Relaxed structures: Te

One point defect at a time was put into pure Te: Te interstitial; O interstitial; Cu interstitial. The perfect cell has 27 atoms. Its lattice was held, and the atoms relaxed.

A neutral Te interstitial in Te (P3221), 27-atom cell, relaxed in PBE+D3(BJ) (VASP):
28
Lattice="6.4664 -3.7334 -5.9747 6.4664 3.7334 5.9747 0 -7.4667 5.9747" pbc="T T T"
Te 5.906 -2.633 -3.913
Te 7.618 -3.797 -1.891
Te 3.747 -1.109 -0.221
Te 5.533 -4.683 -0.117
Te 7.873 -1.361 0.161
Te 7.683 -6.391 1.389
Te 7.963 0.998 1.832
Te 5.543 -2.53 1.887
Te 3.677 0.938 1.853
Te 10.21 -2.736 2.008
Te 1.613 -2.543 1.991
Te 3.699 -6.236 2.136
Te 5.661 -7.437 3.923
Te 8.95 -5.886 3.892
Te 12.19 -3.669 3.925
Te 9.785 -0.076 3.868
Te 5.581 -0.022 3.903
Te 3.404 -3.783 4.036
Te 7.404 -3.344 4.071
Te 10.031 -8.413 4.257
Te 1.572 -5.055 5.84
Te 3.723 -1.106 5.93
Te 5.831 -4.73 6.037
Te 7.991 -0.975 6.027
Te 10.458 -4.601 6.08
Te 6.111 2.611 6.152
Te 5.818 -2.641 7.997
Te 7.755 -3.819 9.9

A neutral O interstitial in Te (P3221), 27-atom cell, relaxed in PBE+D3(BJ) (VASP):
28
Lattice="6.4664 -3.7334 -5.9747 6.4664 3.7334 5.9747 0 -7.4667 5.9747" pbc="T T T"
Te 5.852 -2.653 -3.941
Te 7.698 -3.721 -2.007
Te 5.775 -4.72 -0.065
Te 10.088 -4.859 0.029
Te 3.701 -1.065 0.007
Te 8.034 -1.101 0.109
Te 7.698 -6.331 1.725
Te 3.606 -6.466 1.969
Te 1.544 -2.724 2.014
Te 5.806 -2.674 2.023
Te 10.11 -2.744 2.008
Te 3.714 0.995 2.041
Te 7.954 1.035 2.003
O 8.525 -7.722 2.944
Te 5.473 -7.467 3.944
Te 3.364 -3.787 3.982
Te 7.648 -3.791 3.98
Te 11.949 -3.801 3.98
Te 5.513 -0.106 4.023
Te 9.782 -0.018 3.97
Te 10.056 -7.682 4.256
Te 1.466 -4.791 5.863
Te 10.138 -4.88 5.966
Te 5.825 -4.822 5.99
Te 7.978 -1.097 5.981
Te 5.939 2.651 6.071
Te 5.814 -2.731 8
Te 7.703 -3.772 9.959

A neutral Cu interstitial in Te (P3221), 27-atom cell, relaxed in PBE+D3(BJ) (VASP):
28
Lattice="6.4664 -3.7334 -5.9747 6.4664 3.7334 5.9747 0 -7.4667 5.9747" pbc="T T T"
Te 5.798 -2.723 -4.084
Te 7.707 -3.753 -1.994
Te 5.869 -4.759 -0.001
Te 3.643 -1.105 0.062
Te 8.055 -1.018 0.128
Te 3.632 -6.368 1.901
Te 8.031 -6.449 1.91
Te 1.554 -2.718 1.952
Te 5.883 -2.685 2.001
Te 10.202 -2.695 1.989
Te 3.718 1.034 1.969
Te 8.043 1.114 2.044
Cu 7.457 -8.627 3.349
Te 3.421 -3.739 3.946
Te 9.879 -7.514 4.037
Te 7.72 -3.759 4.001
Te 12.017 -3.741 3.986
Te 5.562 -0.015 3.971
Te 9.891 -0.003 4.007
Te 5.32 -7.352 4.058
Te 1.601 -4.803 5.895
Te 8.03 -1.083 5.933
Te 5.906 2.614 5.915
Te 5.881 -4.761 6.003
Te 10.162 -4.777 5.95
Te 3.755 -1.059 5.972
Te 5.856 -2.647 7.955
Te 7.694 -3.719 9.944
